Relaxed structures from a DFT study of interstitial Li in WO3 (P21/c)

They can include metastable forms and reference structures, such as a clean host or a free molecule. Learned potentials proposed many of the starting structures, and made any amorphous part.

A periodic cell (LiO120W40, charge +1), relaxed in r2SCAN:
161
Lattice="5.0934 -10.3897 7.7434 -10.3788 -5.1948 -7.7494 5.4774 -10.3897 -7.7316" pbc="T T T"
W -3.661 -14.373 -13.818
O -3.703 -14.608 -11.654
O -6.285 -11.36 -11.561
O -1.006 -16.539 -11.545
O 0.025 -18.386 -9.904
O -2.57 -17.988 -9.944
W -3.739 -14.196 -9.947
W 1.543 -14.193 -9.947
O -5.262 -13.19 -9.908
O 0.023 -13.194 -9.926
O -2.577 -12.805 -9.93
W -1.064 -21.981 -9.397
O -2.226 -20.59 -9.434
W -1.055 -16.784 -9.385
O -4.835 -15.79 -9.416
O 0.465 -15.787 -9.4
O -2.227 -15.4 -9.427
W -6.351 -11.607 -9.398
W -1.066 -11.595 -9.394
O -4.828 -10.592 -9.382
O -7.514 -10.209 -9.45
O -2.237 -10.207 -9.41
O 1.525 -19.154 -7.788
O -3.77 -13.971 -7.786
O 1.514 -13.96 -7.783
O -3.769 -8.64 -7.762
O -1.136 -22.394 -7.691
O -1.14 -17.205 -7.682
O -6.436 -12.013 -7.693
O -1.125 -12.019 -7.69
O 4.14 -12.013 -7.683
O -6.438 -6.84 -7.694
O -0.073 -20.569 -6.067
W 1.431 -19.55 -6.081
O -0.08 -15.378 -6.062
O 5.21 -15.381 -6.054
W -3.845 -14.37 -6.077
W 1.445 -14.382 -6.079
O -2.677 -10.555 -6.075
O -5.356 -10.181 -6.087
O -0.08 -10.179 -6.062
W -3.843 -9.177 -6.065
W 1.438 -9.175 -6.079
O -5.361 -4.989 -6.078
O 2.611 -20.952 -6.032
O -2.676 -15.763 -6.024
O 2.612 -15.766 -6.042
O 2.607 -10.564 -6.033
O 5.206 -10.185 -6.049
O -7.96 -5.368 -6.044
O 0.363 -23.165 -5.566
O 0.363 -17.971 -5.569
O -2.334 -13.161 -5.553
O -4.929 -12.778 -5.574
O 0.357 -12.784 -5.554
O 5.635 -12.781 -5.56
O -4.928 -7.566 -5.564
O 0.351 -7.568 -5.579
O 2.958 -23.554 -5.538
W -1.163 -22.165 -5.525
O -2.326 -18.357 -5.524
O 2.961 -18.36 -5.536
W -1.169 -16.964 -5.516
W 4.128 -16.976 -5.521
O 2.947 -13.169 -5.528
W -6.454 -11.777 -5.534
W -1.158 -11.782 -5.534
W 4.11 -11.779 -5.517
O -7.621 -7.963 -5.529
O -2.327 -7.964 -5.524
O 2.955 -7.964 -5.54
W -6.462 -6.573 -5.517
W -1.169 -6.566 -5.533
O 1.395 -19.811 -3.912
O -3.899 -14.609 -3.917
O 1.38 -14.649 -3.905
O 6.673 -14.611 -3.902
O -3.902 -9.41 -3.932
O 1.386 -9.402 -3.923
O -3.878 -4.236 -3.924
O 4.068 -21.744 -3.812
O -1.175 -16.551 -3.805
O 4.081 -16.549 -3.807
O -6.483 -11.357 -3.828
O -1.215 -11.367 -3.827
O 4.076 -11.371 -3.809
O -1.215 -6.134 -3.834
W 1.338 -19.408 -2.207
W 6.67 -19.412 -2.204
O -0.188 -18.408 -2.172
O 5.119 -18.398 -2.18
O -2.78 -18.003 -2.199
O 2.487 -17.996 -2.166
O 7.799 -17.996 -2.189
W -3.947 -14.191 -2.211
W 1.344 -14.215 -2.204
W 6.652 -14.176 -2.2
O -5.468 -13.199 -2.178
O -0.183 -13.225 -2.17
O 5.118 -13.194 -2.162
O -2.776 -12.81 -2.192
O 2.518 -12.846 -2.191
W -3.934 -9.001 -2.219
W 1.345 -9.001 -2.213
O -0.175 -7.997 -2.178
O -2.768 -7.611 -2.205
O 2.518 -7.616 -2.188
W 1.345 -3.83 -2.206
O -0.176 -2.814 -2.163
O -2.77 -2.416 -2.196
O 5.548 -20.984 -1.674
O 8.156 -20.599 -1.695
W -1.289 -16.816 -1.659
W 4.089 -16.823 -1.692
O -5.013 -15.802 -1.677
O -2.406 -15.402 -1.697
W -1.258 -11.603 -1.665
W 4.03 -11.601 -1.655
O -5.017 -10.595 -1.685
O 0.263 -10.604 -1.693
O -2.423 -10.212 -1.71
O 2.85 -10.226 -1.702
W -1.263 -6.407 -1.655
O 0.268 -5.409 -1.674
O -2.418 -5.013 -1.69
O 0.31 -15.859 -1.578
O 5.562 -15.785 -1.647
O 2.838 -15.461 -1.636
Li 1.666 -16.707 -0.22
O -3.967 -13.97 -0.052
O 6.609 -19.157 -0.044
O 3.922 -17.241 0.026
O 1.302 -13.948 -0.036
O 6.624 -13.949 -0.039
O -1.326 -12.004 0.045
O 1.324 -8.774 -0.049
O 1.329 -3.572 -0.043
O 3.953 -12.016 0.052
O -1.327 -6.82 0.05
O 2.368 -15.806 1.592
O 7.702 -15.757 1.712
O 5.002 -15.363 1.658
W 6.535 -14.37 1.665
W 1.23 -14.326 1.681
O 2.414 -10.583 1.699
O -0.267 -10.18 1.68
O 5.013 -10.186 1.686
W 1.256 -9.187 1.657
O 2.422 -5.367 1.708
W 1.248 -3.981 1.665
O 2.783 -13.193 2.192
O 0.165 -12.77 2.177
O 5.462 -12.773 2.18
W -1.386 -11.756 2.21
W 3.937 -11.777 2.213
O 2.765 -7.975 2.2
O 0.168 -7.585 2.182
O 6.469 -14.615 3.828
O 1.213 -9.423 3.82
O 3.888 -11.374 3.922
W 3.85 -11.617 6.085

A periodic cell (LiO48W16, charge +1), relaxed in HSE06:
65
Lattice="0 -10.3897 0 10.5708 0 0.0118 5.0934 -5.1948 7.7434" pbc="T T T"
W 6.578 -9.211 1.616
W 1.143 -9.052 1.615
O 2.484 -5.337 1.645
O 5.085 -5.018 1.633
W 1.273 -4.002 1.599
W 6.459 -3.858 1.611
O 2.452 -10.525 1.718
O 7.78 -10.539 1.681
O 5.089 -10.227 1.652
O 10.359 -10.221 1.661
O 7.756 -5.306 1.734
O 10.372 -5.019 1.673
O 10.719 -7.579 2.042
O 5.434 -2.395 2.042
W 3.812 -11.666 2.133
O 2.77 -7.959 2.108
O 8.043 -7.947 2.111
O 5.453 -7.62 2.107
W 3.959 -6.617 2.116
O 8.065 -2.76 2.112
O 10.769 -2.407 2.119
W 9.253 -11.808 2.176
W 9.093 -6.487 2.152
O 2.81 -2.81 2.199
O 3.914 -11.406 3.849
O 6.5 -9.384 3.777
O 11.77 -9.362 3.776
O 3.899 -6.089 3.807
O 6.473 -4.165 3.78
O 11.822 -4.205 3.817
O 9.186 -11.418 3.873
O 9.196 -6.235 3.869
Li 3.624 -3.978 4.02
O 4.882 -13.259 5.502
O 10.192 -13.193 5.543
O 12.907 -12.862 5.523
O 7.607 -12.821 5.544
W 11.855 -9.088 5.491
W 6.441 -8.996 5.473
O 4.927 -7.993 5.513
O 12.935 -7.652 5.513
O 7.622 -7.641 5.525
W 6.58 -3.897 5.502
W 11.686 -3.805 5.523
O 10.252 -8.015 5.603
O 13.215 -10.305 5.909
O 7.936 -5.079 5.901
O 13.233 -5.053 5.927
W 14.501 -11.705 6.023
W 9.117 -11.575 6.029
O 5.335 -10.592 5.981
O 10.603 -10.576 5.978
O 7.914 -10.242 5.972
W 9.213 -6.539 6.018
W 14.421 -6.42 6.046
O 5.324 -5.396 5.972
O 10.602 -5.389 6.012
O 6.407 -14.016 7.636
O 11.712 -14.025 7.65
O 6.414 -8.801 7.644
O 11.735 -8.817 7.639
O 9.075 -11.963 7.737
O 14.357 -11.97 7.736
O 9.029 -6.785 7.734
O 14.353 -6.779 7.745

A periodic cell (LiO48W16, net moment 1 μB), relaxed in HSE06:
65
Lattice="0 -10.3897 0 10.5708 0 0.0118 5.0934 -5.1948 7.7434" pbc="T T T"
O 3.942 -6.866 0.01
O 9.287 -6.803 0.047
O 4.001 -1.622 0.012
O 9.233 -1.587 0.048
Li 3.629 -9.434 0.261
O 5.06 -10.229 1.648
O 2.515 -10.486 1.65
O 7.751 -10.518 1.745
O 10.383 -10.282 1.74
W 1.196 -9.07 1.705
W 6.593 -9.073 1.671
O 2.496 -5.309 1.721
O 7.763 -5.316 1.716
O 5.101 -5.077 1.728
W 1.283 -3.891 1.661
W 6.523 -3.889 1.66
O 10.401 -5.081 1.752
O 2.708 -7.931 2.132
O 7.988 -7.909 2.142
O 5.36 -7.672 2.125
O 2.695 -2.694 2.145
O 5.361 -2.467 2.137
O 10.632 -2.493 2.139
W 3.906 -11.679 2.203
W 9.18 -11.722 2.21
O 10.632 -7.678 2.171
W 3.906 -6.501 2.209
W 9.175 -6.437 2.203
O 7.968 -2.733 2.162
O 6.48 -9.383 3.838
O 11.823 -9.438 3.842
O 11.791 -4.187 3.839
O 3.9 -11.393 3.918
O 9.166 -11.409 3.927
O 3.88 -6.212 3.923
O 9.142 -6.187 3.93
O 6.538 -4.256 3.853
O 7.614 -12.837 5.549
W 6.435 -8.995 5.532
W 11.734 -3.806 5.532
O 4.971 -13.23 5.619
O 10.215 -13.197 5.59
O 12.922 -12.852 5.585
W 11.881 -9.124 5.555
O 4.922 -7.998 5.593
O 10.249 -8.033 5.592
O 12.913 -7.669 5.58
O 7.605 -7.624 5.575
W 6.572 -3.909 5.551
O 5.323 -10.588 6.035
O 13.219 -10.307 6.012
O 7.907 -10.248 6.031
W 9.235 -6.571 6.036
O 10.599 -5.39 6.039
O 13.188 -5.075 6.027
W 14.519 -11.739 6.078
W 9.111 -11.596 6.062
O 10.588 -10.584 6.054
W 14.407 -6.405 6.094
O 5.322 -5.397 6.053
O 7.974 -5.026 6.126
O 6.431 -13.989 7.718
O 11.684 -13.996 7.69
O 6.394 -8.809 7.686
O 11.681 -8.82 7.686

A periodic cell (LiO48W16, charge +1), relaxed in DD-RSH-CAM:
65
Lattice="0 -10.3897 0 10.5708 0 0.0118 5.0934 -5.1948 7.7434" pbc="T T T"
W 6.582 -9.215 1.616
W 1.149 -9.055 1.613
W 1.275 -4.006 1.599
W 6.462 -3.863 1.611
O 7.827 -10.485 1.737
O 5.14 -10.274 1.693
O 10.412 -10.262 1.714
O 2.531 -5.284 1.705
O 5.136 -5.061 1.686
O 10.422 -5.069 1.713
O 2.502 -10.474 1.768
O 7.807 -5.254 1.794
O 10.676 -7.622 1.987
O 5.392 -2.438 1.985
W 3.81 -11.667 2.128
O 2.732 -7.911 2.061
O 7.997 -7.896 2.055
O 5.404 -7.665 2.056
W 3.955 -6.618 2.113
O 2.765 -2.758 2.141
O 8.024 -2.708 2.061
O 10.721 -2.451 2.07
W 9.248 -11.809 2.172
W 9.09 -6.488 2.151
O 3.924 -11.486 3.839
O 6.491 -9.315 3.781
O 11.764 -9.285 3.787
O 3.912 -6.16 3.807
O 6.456 -4.093 3.791
O 11.819 -4.139 3.819
O 9.193 -11.49 3.869
O 9.201 -6.311 3.861
Li 3.622 -3.982 4.029
W 11.858 -9.086 5.494
W 6.445 -8.994 5.476
W 6.581 -3.896 5.506
W 11.691 -3.805 5.526
O 4.922 -13.22 5.56
O 10.247 -13.146 5.593
O 7.652 -12.871 5.596
O 12.95 -12.913 5.566
O 4.972 -7.953 5.562
O 7.661 -7.691 5.573
O 12.975 -7.699 5.57
O 10.292 -7.973 5.66
O 7.887 -5.129 5.848
O 5.284 -10.55 5.934
O 10.551 -10.527 5.937
O 13.164 -10.354 5.851
O 7.867 -10.294 5.914
O 5.275 -5.349 5.932
O 13.194 -5.099 5.874
W 14.496 -11.7 6.024
W 9.112 -11.571 6.027
W 9.208 -6.535 6.018
W 14.417 -6.416 6.045
O 10.553 -5.348 5.957
O 6.408 -14.08 7.646
O 6.412 -8.872 7.647
O 11.736 -8.891 7.649
O 11.715 -14.099 7.653
O 9.072 -11.891 7.731
O 14.353 -11.898 7.726
O 9.029 -6.714 7.723
O 14.355 -6.706 7.74

A periodic cell (LiO48W16, net moment 1 μB), relaxed in DD-RSH-CAM:
65
Lattice="0 -10.3897 0 10.5708 0 0.0118 5.0934 -5.1948 7.7434" pbc="T T T"
O 3.934 -6.754 0.006
O 9.293 -6.737 0.039
O 9.224 -1.5 0.037
Li 3.605 -9.536 0.284
O 2.564 -10.449 1.694
O 5.108 -10.282 1.703
W 1.197 -9.067 1.71
W 6.586 -9.067 1.673
W 1.278 -3.883 1.665
W 6.523 -3.889 1.664
O 7.795 -10.466 1.805
O 10.436 -10.322 1.792
O 2.528 -5.266 1.792
O 7.807 -5.271 1.769
O 5.146 -5.118 1.783
O 10.442 -5.121 1.802
O 2.671 -7.889 2.079
O 7.947 -7.861 2.084
O 5.313 -7.714 2.058
O 10.593 -7.719 2.113
O 2.656 -2.654 2.094
O 7.926 -2.684 2.104
O 5.315 -2.516 2.094
O 10.587 -2.53 2.073
W 3.909 -11.683 2.205
W 9.177 -11.718 2.201
W 3.902 -6.496 2.203
W 9.177 -6.433 2.196
O 11.831 -9.37 3.848
O 6.464 -9.301 3.843
O 11.772 -4.098 3.848
O 3.898 -11.463 3.915
O 9.171 -11.484 3.915
O 3.887 -6.289 3.915
O 9.145 -6.26 3.921
O 6.543 -4.192 3.863
W 6.438 -8.984 5.537
W 11.734 -3.793 5.541
O 7.645 -12.872 5.607
O 12.95 -12.885 5.642
W 11.897 -9.137 5.561
O 10.287 -8.002 5.639
O 7.638 -7.658 5.62
O 12.946 -7.708 5.638
W 6.587 -3.918 5.558
O 5.006 -13.195 5.669
O 10.244 -13.16 5.655
O 4.959 -7.96 5.653
O 5.282 -10.552 5.99
O 10.549 -10.544 5.999
O 7.868 -10.28 5.959
O 13.183 -10.347 5.964
W 9.252 -6.576 6.025
O 5.278 -5.355 6.005
O 10.56 -5.357 5.986
O 13.148 -5.11 5.959
W 14.536 -11.744 6.076
W 9.107 -11.586 6.055
W 14.401 -6.395 6.085
O 7.937 -5.066 6.076
O 6.44 -14.064 7.727
O 11.684 -14.074 7.696
O 6.404 -8.884 7.695
O 11.677 -8.892 7.694
O 9.102 -6.743 7.742

A periodic cell (LiO48W16, charge +1), relaxed in DD-RSH-CAM:
65
Lattice="0 -10.3897 0 10.5708 0 0.0118 5.0934 -5.1948 7.7434" pbc="T T T"
Li 3.718 -9.001 0.173
W 1.213 -9.18 1.645
W 6.683 -9.084 1.637
W 6.538 -3.992 1.606
W 1.387 -3.894 1.614
O 2.477 -10.463 1.694
O 7.745 -10.509 1.725
O 5.029 -10.166 1.678
O 10.352 -10.24 1.713
O 2.497 -5.291 1.69
O 7.755 -5.297 1.71
O 5.075 -5.043 1.687
O 10.398 -5.025 1.776
O 2.731 -7.905 2.013
O 8.001 -7.876 1.992
O 2.706 -2.652 1.985
W 4.022 -11.671 2.139
O 5.377 -7.633 2.053
O 10.656 -7.635 2.09
W 9.306 -6.447 2.146
O 7.974 -2.714 2.067
O 10.649 -2.456 2.06
O 5.386 -2.429 2.064
W 9.202 -11.809 2.155
W 3.939 -6.572 2.163
O 3.884 -11.461 3.843
O 6.497 -9.314 3.776
O 11.803 -9.294 3.79
O 6.503 -4.13 3.786
O 11.824 -4.113 3.779
O 9.173 -11.471 3.856
O 3.89 -6.264 3.855
O 9.132 -6.258 3.854
W 6.336 -9.134 5.49
W 11.774 -8.968 5.493
W 11.648 -3.938 5.487
W 6.47 -3.787 5.476
O 5.043 -13.114 5.588
O 10.322 -13.124 5.563
O 7.709 -12.877 5.561
O 5.03 -7.919 5.574
O 10.328 -7.909 5.578
O 7.673 -7.69 5.627
O 13.003 -7.678 5.596
O 12.981 -12.913 5.651
O 5.279 -10.547 5.862
O 10.582 -10.508 5.94
O 7.921 -10.27 5.934
O 13.189 -10.283 5.929
O 5.328 -5.327 5.947
O 10.571 -5.347 5.869
O 13.216 -5.083 5.93
W 14.273 -11.702 6.023
W 9.143 -11.568 5.989
W 8.993 -6.523 5.999
W 14.438 -6.377 6.047
O 7.962 -5.029 6.012
O 6.393 -8.891 7.648
O 11.663 -14.084 7.663
O 6.455 -14.043 7.684
O 9.09 -12.025 7.682
O 14.377 -11.876 7.736
O 11.69 -8.869 7.656
O 9.098 -6.706 7.712
O 14.372 -6.692 7.744
